Hexagonal TiNi2Si from first principles

TiNi2Si was modelled from ScNi2Si (P63/mmc) by replacing Sc by Ti.

Our DFT code relaxed the cell in r2SCAN, with our DFT code's soft PAW datasets, plane waves to 500 eV, Gaussian smearing of 0.1 eV. A copy was also relaxed with PBEsol (our DFT code).

Computing times, on virtual CPUs of a shared AMD EPYC server
Method | k-points | One run
r2SCAN (our DFT code) | 12×12×5 | 46 s on 1 CPU
PBEsol (our DFT code) | 12×12×5 | 34 s on 1 CPU
SCAN (VASP) | 12×12×5 | not given
r2SCAN-L (VASP) | 12×12×5 | not given
HSE06 (our DFT code) | 10×10×4 | 32 s on 6 CPUs
HISS (our DFT code) | 10×10×4 | 34 s on 6 CPUs
One run is the wall time to compute the 8-atom cell from scratch, at fixed geometry with those k-points, plus any analysis of its bands, orbitals and charges, which differs between methods.

The properties listed below are for a state with no moment on Ni. The resistivity is only the part that phonons cause in a perfect, ordered crystal, by the Boltzmann equation with harmonic phonons and no thermal expansion. In tests, half of 74 compounds measured 1.1 to 2 times r2SCAN's value, or 1.2 to 2.1 times PBEsol's, in part from their defects. A quarter measured more, carbides often several times as much, and a few about a third less than was computed. The mean over directions is the inverse of the mean conductivity, and is near a polycrystal's value.

Property | r2SCAN | PBEsol
Formation energy (eV/atom) | −0.707 | −0.752
Volume per atom (Å³) | 12.35 | 12.23
Resistivity from phonons at 300 K (mean over directions), in μΩ cm | 38.7 | 35.5
Bulk modulus (GPa) | n/a | 201

It has no band gap in r2SCAN, and the states at the Fermi level are mainly Ni d and Ti d. It has none in HSE06 or HISS either.

At 0 K, r2SCAN finds no imaginary vibration in a supercell of 256 atoms.

data_TiNi2Si
_symmetry_space_group_name_H-M 'P63/mmc'
_symmetry_Int_Tables_number 194
_cell_length_a 3.864
_cell_length_b 3.864
_cell_length_c 7.641
_cell_angle_alpha 90
_cell_angle_beta 90
_cell_angle_gamma 120
loop_
_atom_site_label
_atom_site_fract_x
_atom_site_fract_y
_atom_site_fract_z
Si1 0 0 0
Ti1 0.3333 0.6667 0.25
Ni1 0.6667 0.3333 0.0841